Crystal record: Sn5Te4 (I4/mmm)

This crystal was built from Ti5Te4 (I4/m) by replacing Ti by Sn.

Method
r2SCAN: meta-GGA DFT (VASP), gave the structure
PBEsol: plane-wave DFT (VASP), relaxed for itself
MACE-MPA-0: machine-learned potential, relaxed for itself

Computing times, on virtual CPUs of a shared server
Method | k-points | One run
r2SCAN (VASP) | 8×8×8 | not given
r2SCAN (GPAW) | 8×8×8 | 11 min on 8 CPUs
PBEsol (VASP) | 8×8×8 | not given
LAK (VASP) | 8×8×8 | not given
MACE-MPA-0 | n/a | under 1 s on 1 CPU
One run is the wall time to compute the 9-atom cell from scratch, at fixed geometry with those k-points, plus any analysis of its bands, orbitals and charges, which differs between methods.

A machine-learned potential finds that this structure, once disturbed, distorts and gains at least 47 meV per atom. The density of states is a broadened average over interpolated bands, and can be 20% or more from the value at the Fermi level itself.

Structure
The crystal is tetragonal (I4/mmm). Its primitive cell in JSON:
{"lattice_angstrom": [[0.0, 0.0, -3.988], [6.2879, -6.2879, -1.994], [-6.2879, -6.2879, -1.994]], "species": ["Sn", "Sn", "Sn", "Sn", "Sn", "Te", "Te", "Te", "Te"], "fractional": [[0.0, 0.0, 0.0], [0.6788, 0.0, 0.6423], [0.3212, 0.3577, 0.0], [0.6788, 0.6423, 0.0], [0.3212, 0.0, 0.3577], [0.0, 0.75, 0.25], [0.25, 0.75, 0.75], [0.75, 0.25, 0.25], [0.0, 0.25, 0.75]]}

Properties
Method | Formation energy (eV/atom) | Volume per atom (Å³) | Density of states at E_F (states/eV per atom) | Highest phonon at Γ (cm⁻¹)
r2SCAN | −0.005 | 35.04 | 0.38 | n/a
PBEsol | −0.075 | 31.42 | 0.51 | n/a
MACE-MPA-0 | −0.090 | 33.94 | n/a | 112

It has no band gap in r2SCAN, and the states at the Fermi level are mainly Sn p and Te p.

Stability
At 0 K, local-orbital PBEsol in the program SIESTA finds it unstable, with imaginary vibration at the zone centre (down to 27i cm⁻¹).